Relaxed structures: Ba2Zn4AlSn3

In Ba2Zn4AlSn3, a fraction x of the Ba atoms was replaced by Sr. Every composition used one cell of 20 atoms with 4 of these sites, and the atoms and the lattice relaxed.

Ba2Zn4AlSn3 (P-4m2), relaxed in r2SCAN:
{"group": "P-4m2", "cell": {"a": 4.631, "c": 11.48}, "sites": [["Al", "1c", 0.5, 0.5, 0.5], ["Ba", "2g", 0, 0.5, 0.7536], ["Sn", "1d", 0, 0, 0.5], ["Sn", "2g", 0, 0.5, 0.1311], ["Zn", "1a", 0, 0, 0], ["Zn", "1b", 0.5, 0.5, 0], ["Zn", "2g", 0, 0.5, 0.3684]]}

Ba2Zn4AlSn3 (P-4m2), relaxed in PBEsol:
{"group": "P-4m2", "cell": {"a": 4.581, "c": 11.329}, "sites": [["Al", "1c", 0.5, 0.5, 0.5], ["Ba", "2g", 0, 0.5, 0.7537], ["Sn", "1d", 0, 0, 0.5], ["Sn", "2g", 0, 0.5, 0.1315], ["Zn", "1a", 0, 0, 0], ["Zn", "1b", 0.5, 0.5, 0], ["Zn", "2g", 0, 0.5, 0.3681]]}

Ba2Zn4AlSn3 (P-4m2), relaxed in HSE06:
{"group": "P-4m2", "cell": {"a": 4.632, "c": 11.606}, "sites": [["Al", "1c", 0.5, 0.5, 0.5], ["Ba", "2g", 0, 0.5, 0.7527], ["Sn", "1d", 0, 0, 0.5], ["Sn", "2g", 0, 0.5, 0.1323], ["Zn", "1a", 0, 0, 0], ["Zn", "1b", 0.5, 0.5, 0], ["Zn", "2g", 0, 0.5, 0.3669]]}

Ba3SrZn8Al2Sn6 (Fmm2), relaxed in PBEsol:
{"group": "Fmm2", "cell": {"a": 9.086, "b": 9.098, "c": 22.717}, "sites": [["Al", "8d", 0.2492, 0, 0.5006], ["Ba", "4a", 0, 0, 0.1262], ["Ba", "8b", 0.25, 0.25, 0.3737], ["Sn", "4a", 0, 0, 0.316], ["Sn", "4a", 0, 0, 0.8159], ["Sn", "8b", 0.25, 0.25, 0.1832], ["Sn", "8c", 0, 0.2495, 0.5005], ["Sr", "4a", 0, 0, 0.6265], ["Zn", "4a", 0, 0, 0.4339], ["Zn", "4a", 0, 0, 0.934], ["Zn", "8b", 0.25, 0.25, 0.0665], ["Zn", "8c", 0, 0.2496, 0.7496], ["Zn", "8d", 0.2496, 0, 0.7495]]}

Ba3SrZn8Al2Sn6 (Fmm2), relaxed in HSE06:
{"group": "Fmm2", "cell": {"a": 9.197, "b": 9.204, "c": 23.219}, "sites": [["Al", "8d", 0.2491, 0, 0.5006], ["Ba", "4a", 0, 0, 0.126], ["Ba", "8b", 0.25, 0.25, 0.3739], ["Sn", "4a", 0, 0, 0.3164], ["Sn", "4a", 0, 0, 0.816], ["Sn", "8b", 0.25, 0.25, 0.183], ["Sn", "8c", 0, 0.2496, 0.5006], ["Sr", "4a", 0, 0, 0.626], ["Zn", "4a", 0, 0, 0.4335], ["Zn", "4a", 0, 0, 0.9335], ["Zn", "8b", 0.25, 0.25, 0.0671], ["Zn", "8c", 0, 0.2498, 0.7496], ["Zn", "8d", 0.2498, 0, 0.7496]]}

BaSrZn4AlSn3 (I212121), relaxed in PBEsol:
{"group": "I2_12_12_1", "cell": {"a": 6.381, "b": 6.383, "c": 22.758}, "sites": [["Al", "4b", 0.25, 0.0013, 0.5], ["Ba", "4c", 0, 0.25, 0.1257], ["Sn", "4b", 0.25, 0.4994, 0.5], ["Sn", "4c", 0, 0.25, 0.3171], ["Sn", "4c", 0, 0.25, 0.8168], ["Sr", "4c", 0, 0.25, 0.626], ["Zn", "4a", 0.2498, 0.5, 0.75], ["Zn", "4a", 0.2498, 0, 0.75], ["Zn", "4c", 0, 0.25, 0.4334], ["Zn", "4c", 0, 0.25, 0.9333]]}

BaSrZn4AlSn3 (I212121), relaxed in HSE06:
{"group": "I2_12_12_1", "cell": {"a": 6.46, "b": 6.463, "c": 23.226}, "sites": [["Al", "4b", 0.25, 0.0012, 0.5], ["Ba", "4c", 0, 0.25, 0.1257], ["Sn", "4b", 0.25, 0.4997, 0.5], ["Sn", "4c", 0, 0.25, 0.3174], ["Sn", "4c", 0, 0.25, 0.8168], ["Sr", "4c", 0, 0.25, 0.6258], ["Zn", "4a", 0.2499, 0.5, 0.25], ["Zn", "4a", 0.2499, 0, 0.25], ["Zn", "4c", 0, 0.25, 0.433], ["Zn", "4c", 0, 0.25, 0.9328]]}

BaSr3Zn8Al2Sn6 (Fmm2), relaxed in PBEsol:
{"group": "Fmm2", "cell": {"a": 8.957, "b": 8.966, "c": 22.775}, "sites": [["Al", "8c", 0, 0.2496, 0.0006], ["Ba", "4a", 0, 0, 0.3747], ["Sn", "4a", 0, 0, 0.1818], ["Sn", "4a", 0, 0, 0.6824], ["Sn", "8b", 0.25, 0.25, 0.317], ["Sn", "8d", 0.2499, 0, 0.0006], ["Sr", "4a", 0, 0, 0.8744], ["Sr", "8b", 0.25, 0.25, 0.1256], ["Zn", "4a", 0, 0, 0.067], ["Zn", "4a", 0, 0, 0.5674], ["Zn", "8b", 0.25, 0.25, 0.4334], ["Zn", "8c", 0, 0.2498, 0.2495], ["Zn", "8d", 0.2498, 0, 0.2495]]}

BaSr3Zn8Al2Sn6 (Fmm2), relaxed in HSE06:
{"group": "Fmm2", "cell": {"a": 9.069, "b": 9.086, "c": 23.211}, "sites": [["Al", "8c", 0, 0.2496, 0.0007], ["Ba", "4a", 0, 0, 0.3745], ["Sn", "4a", 0, 0, 0.1817], ["Sn", "4a", 0, 0, 0.6823], ["Sn", "8b", 0.25, 0.25, 0.3171], ["Sn", "8d", 0.25, 0, 0.5006], ["Sr", "4a", 0, 0, 0.8744], ["Sr", "8b", 0.25, 0.25, 0.1255], ["Zn", "4a", 0, 0, 0.0675], ["Zn", "4a", 0, 0, 0.5679], ["Zn", "8b", 0.25, 0.25, 0.433], ["Zn", "8c", 0, 0.2497, 0.2494], ["Zn", "8d", 0.2498, 0, 0.2496]]}

Sr2Zn4AlSn3 (P-4m2), relaxed in r2SCAN:
{"group": "P-4m2", "cell": {"a": 4.492, "c": 11.478}, "sites": [["Al", "1c", 0.5, 0.5, 0.5], ["Sn", "1d", 0, 0, 0.5], ["Sn", "2g", 0, 0.5, 0.1357], ["Sr", "2g", 0, 0.5, 0.7504], ["Zn", "1a", 0, 0, 0], ["Zn", "1b", 0.5, 0.5, 0], ["Zn", "2g", 0, 0.5, 0.366]]}

Sr2Zn4AlSn3 (P-4m2), relaxed in PBEsol:
{"group": "P-4m2", "cell": {"a": 4.449, "c": 11.392}, "sites": [["Al", "1c", 0.5, 0.5, 0.5], ["Sn", "1d", 0, 0, 0.5], ["Sn", "2g", 0, 0.5, 0.136], ["Sr", "2g", 0, 0.5, 0.7504], ["Zn", "1a", 0, 0, 0], ["Zn", "1b", 0.5, 0.5, 0], ["Zn", "2g", 0, 0.5, 0.3656]]}

Sr2Zn4AlSn3 (P-4m2), relaxed in HSE06:
{"group": "P-4m2", "cell": {"a": 4.508, "c": 11.596}, "sites": [["Al", "1c", 0.5, 0.5, 0.5], ["Sn", "1d", 0, 0, 0.5], ["Sn", "2g", 0, 0.5, 0.1361], ["Sr", "2g", 0, 0.5, 0.7506], ["Zn", "1a", 0, 0, 0], ["Zn", "1b", 0.5, 0.5, 0], ["Zn", "2g", 0, 0.5, 0.3648]]}
